Relaxed structures: WB

Films of WB with (110) faces were cut to different thicknesses. Each has the bulk's composition, and bare surfaces. The in-plane lattice was held at the bulk's, and all atoms relaxed.

The (110) surface of WB (I41/amd), 4.4 Å film, relaxed in PBE (VASP):
16
Lattice="4.4465 0 0 -2.2233 8.499 0 0 0 16.3349" pbc="T T F"
B 1.091 1.401 6.79
B 0.02 2.849 6.79
B 2.203 5.65 6.79
B 1.132 7.098 6.79
W 3.327 0.86 7.162
W 2.231 3.389 7.162
W -0.008 5.109 7.162
W -1.104 7.639 7.162
W 1.104 0.86 9.173
W 0.008 3.389 9.173
W 2.215 5.109 9.173
W 1.12 7.639 9.173
B 3.314 1.401 9.545
B 2.244 2.849 9.545
B -0.02 5.65 9.545
B -1.091 7.098 9.545

The (110) surface of WB (I41/amd), 5.6 Å film, relaxed in PBE (VASP):
20
Lattice="4.4465 0 0 -2.2233 8.499 0 0 0 17.4466" pbc="T T F"
B 0.028 2.716 6.476
B 2.196 5.783 6.476
W 2.224 3.383 6.667
W -0.001 5.116 6.667
B 1.072 1.46 7.285
B 1.152 7.039 7.285
W 3.318 0.935 7.676
W -1.095 7.564 7.676
B 2.223 2.637 8.723
W 0 3.357 8.723
W 2.223 5.142 8.723
B 0 5.862 8.723
W 1.129 0.935 9.77
W 1.095 7.564 9.77
B 3.375 1.46 10.162
B -1.152 7.039 10.162
W 2.222 3.383 10.779
W 0.001 5.116 10.779
B -0.028 2.716 10.971
B 2.251 5.783 10.971

The (110) surface of WB (I41/amd), 6.7 Å film, relaxed in PBE (VASP):
24
Lattice="4.4465 0 0 -2.2233 8.499 0 0 0 18.5582" pbc="T T F"
B 0.026 2.766 6.57
B 2.197 5.733 6.57
W 2.23 3.399 6.771
W -0.007 5.1 6.771
B 1.072 1.395 7.026
B 1.151 7.104 7.026
W 3.305 0.909 7.562
W -1.082 7.59 7.562
B 2.246 2.713 8.86
W 0.027 3.366 8.868
W 2.197 5.133 8.868
B -0.023 5.786 8.86
W 1.085 0.883 9.69
B 3.312 1.536 9.698
B -1.089 6.963 9.698
W 1.138 7.616 9.69
W 2.253 3.34 10.996
W -0.03 5.158 10.996
B 0.039 2.854 11.533
B 2.184 5.645 11.533
W 3.328 0.851 11.787
W -1.105 7.648 11.787
B 1.086 1.483 11.989
B 1.137 7.015 11.989
